Crystal record: PbCu3Te2Se2 (Fmm2)

This crystal was modelled from SnCu3S2Se2 (Fmm2) by replacing Sn by Pb, then replacing S by Te.

Structure relaxed by r2SCAN in our DFT code. Relaxed separately: the hybrid HSE06 (our DFT code), PBEsol (our DFT code) and the machine-learned potential SevenNet-l3i5.

Computing times, on virtual CPUs of a shared AMD EPYC server
Method | k-points | One run
r2SCAN (our DFT code) | 7×7×7 | 2.6 min on 1 CPU
r2SCAN (VASP) | 7×7×7 | not given
PBEsol (our DFT code) | 7×7×7 | 98 s on 1 CPU
rMS-RPBEl (VASP) | 7×7×7 | not given
r2SCAN (our DFT code, second run) | 7×7×7 | 90 s on 1 CPU
HSE06 (our DFT code) | 6×6×6 | 2.5 min on 8 CPUs
SevenNet-l3i5 | n/a | under 1 s on 1 CPU
One run is the wall time to compute the 8-atom cell from scratch, at fixed geometry with those k-points, plus any analysis of its bands, orbitals and charges, which differs between methods.

HSE06 tends to make a metal's bands too wide and its moments too large, so a GGA is often nearer to measurement. The density of states is a broadened average over interpolated bands, and can be 20% or more from the value at the Fermi level itself.

Property | r2SCAN | HSE06 | PBEsol | SevenNet-l3i5
Formation energy (eV/atom) | −0.203 | −0.211 | −0.106 | −0.145
Volume per atom (Å³) | 25.65 | 25.76 | 24.99 | 26.23
Bulk modulus (GPa) | n/a | n/a | 60 | 46
Density of states at E_F (states/eV per atom) | 0.50 | 0.31 | 0.50 | n/a
Shear modulus (GPa) | n/a | n/a | 16 | 5
Debye temperature from elasticity (K) | n/a | n/a | 176 | 103
Highest phonon at Γ (cm⁻¹) | n/a | n/a | 210 | 203

It has no band gap in r2SCAN, and the states at the Fermi level are mainly Te p and Cu d. It has none in HSE06 either.

At 0 K, PBEsol finds no imaginary vibration at the zone centre, though SevenNet-l3i5 finds it unstable, with imaginary vibration in a supercell of 64 atoms (down to 25i cm⁻¹).

data_PbCu3Te2Se2
_symmetry_space_group_name_H-M 'Fmm2'
_symmetry_Int_Tables_number 42
_cell_length_a 8.241
_cell_length_b 8.364
_cell_length_c 11.91
_cell_angle_alpha 90
_cell_angle_beta 90
_cell_angle_gamma 90
loop_
_atom_site_label
_atom_site_fract_x
_atom_site_fract_y
_atom_site_fract_z
Te1 0 0.2796 0.3753
Cu1 0 0 0.025
Cu2 0.25 0.25 0.2506
Se1 0.2267 0 0.1498
Pb1 0 0 0.5187